Crystal record: La2ZrCo10Ni6 (R3m)

The starting structure is that of La2TiCo16 (R3m), with the Co on one of its sites replaced by Ni, and Ti replaced by Zr.

Method
VASP relaxed the atoms and the lattice in PBE, with PBE PAW potentials (Co, Ni_pv, Zr_sv, La), a 520 eV cutoff, Gaussian smearing of 0.1 eV and 4×4×4 k-points along the computed cell's own vectors. The spins are collinear and spin–orbit coupling is left out, so no moment has an orbital part. An atom's moment is the part within a sphere round it, so the atoms' moments needn't add up to the cell's. In a test, such moments on V to Ni lay typically 0.2 to 0.4 μB from measured ordered moments.

Computing times, on virtual CPUs of a shared server
Method | k-points | Work | Runs | Total CPU time
PBE (VASP) | 4×4×4 | 1 cell of 19 atoms, relaxed | 3 | 93 min
A total includes any relaxation, mostly from another method's geometry, and further runs for band edges, spin states, other properties or references, whose cells and meshes can differ.

The PBE formation energy is against the pure elements, each relaxed by the same method, and has no fitted corrections. In a test on known compounds, such values lay typically 0.05 eV per atom from measured enthalpies, and over 0.18 in one case of ten. It doesn't show whether the crystal is stable against other compounds.

Structure
The crystal is trigonal, R3m (No. 160, hexagonal axes), with a = 8.416 Å, c = 12.554 Å. These and the sites are of the conventional cell, and the computed one has 19 atoms.

Element | Site | Position | Spin moment in PBE (μB)
Co | 9b | 0.3399, 0.1699, 0.1697 | 1.39
Co | 9b | 0.1660, 0.3319, 0.1759 | 1.35
Co | 9b | 0.5040, 0.0080, 0.1597 | 1.45
Co | 3a | 0, 0, 0.8903 | 1.33
Ni | 18c | 0.3021, 0.0007, 0.0008 | 0.37
Zr | 3a | 0, 0, 0.0848 | −0.32
La | 3a | 0, 0, 0.6546 | −0.19
La | 3a | 0, 0, 0.3498 | −0.19

Results
Property | Method and value
Net spin moment of the 19-atom cell | PBE gives 14.41 μB
Formation energy | PBE gives −0.124 eV/atom
Volume | PBE gives 13.51 Å³ per atom

In PBE the state given has parallel spins, and no gap or one of under 0.1 eV. Its spins started with sizes of 2.5 μB on Co and 1.5 μB on Ni. The crystal was relaxed from a start with parallel spins. No other order was tried, so the true one is left open. The relaxation kept the symmetry of the atoms and their starting spins. Any distortions of under 0.02 Å were then averaged out.